Computed properties of NiAg8In5 (Amm2)

The starting structure is that of Ag (P6_3/mmc), with 5/14 of the Ag replaced by In and 1/14 of the Ag replaced by Ni in one ordered arrangement.

How was it computed?
r2SCAN: meta-GGA DFT (our DFT code), gave the structure
PBEsol: plane-wave DFT (our DFT code), relaxed for itself
MACE-MPA-0: machine-learned potential, relaxed for itself
SOGGA: plane-wave DFT (VASP), relaxed for itself

Computing times, on virtual CPUs of a shared Intel Xeon server
Method | k-points | One run
r2SCAN (our DFT code) | 11×8×11 | 4.5 min on 8 CPUs
PBEsol (our DFT code) | 11×8×11 | 4.3 min on 6 CPUs
SOGGA (VASP) | 11×8×11 | not given
r2SCAN+rVV10 (our DFT code) | 11×8×11 | 3.2 min on 6 CPUs
MACE-MPA-0 | n/a | under 1 s on 1 CPU
PBEsol+DMFT (w2dynamics) | 12×8×12 | not given
One run is the wall time to compute the 14-atom cell from scratch, at fixed geometry with those k-points, plus any analysis of its bands, orbitals and charges, which differs between methods. DMFT's k-points and times are for primitive cells, which can have fewer atoms, and one run covers its bands and all the iterations of its loop.

The properties listed below are for a state with no moment on Ni. SOGGA is a GGA for solids, which keeps the gradient expansion to second order. The density of states is a broadened average over interpolated bands, and can be 20% or more from the value at the Fermi level itself.

What does the calculation predict?
Property | Method and value
Formation energy (eV/atom) | r2SCAN gives 0.002, PBEsol gives −0.017, MACE-MPA-0 gives 0.001, SOGGA gives −0.032
Volume per atom (Å³) | r2SCAN gives 18.58, PBEsol gives 18.01, MACE-MPA-0 gives 19.18, SOGGA gives 17.72
Bulk modulus (GPa) | MACE-MPA-0 gives 72
Density of states within 0.4 eV of E_F (states/eV per atom) | r2SCAN gives 0.33, PBEsol gives 0.34, SOGGA gives 0.33

It has no band gap in r2SCAN. Dynamical mean-field theory (PBEsol+DMFT in w2dynamics; U = 8.5 eV and J = 0.93 eV on Ni d) describes the paramagnet at 600 K. Such results depend on U and J. The paramagnet is a Fermi liquid. It has a mass enhancement of 1.2 and no large unscreened d moment.

What is known of its stability?
At 0 K, MACE-MPA-0 finds a vibration that is very soft or unstable.

Where are the atoms?
The crystal is orthorhombic (Amm2). Its primitive cell in POSCAR format:
NiAg8In5
1.0
0 -3.1101 0
4.6028 0 0
0 1.555 18.1726
Ni Ag In
1 8 5
Direct
0.38 0 0.76
0.9455 0 0.891
0.4733 0.5 0.9466
0.8143 0 0.6285
0.2433 0 0.4865
0.763 0.5 0.5261
0.6715 0 0.343
0.6197 0.5 0.2394
0.0469 0.5 0.0937
0.9021 0.5 0.8042
0.3313 0.5 0.6626
0.1931 0.5 0.3863
0.0984 0 0.1968
0.5176 0 0.0352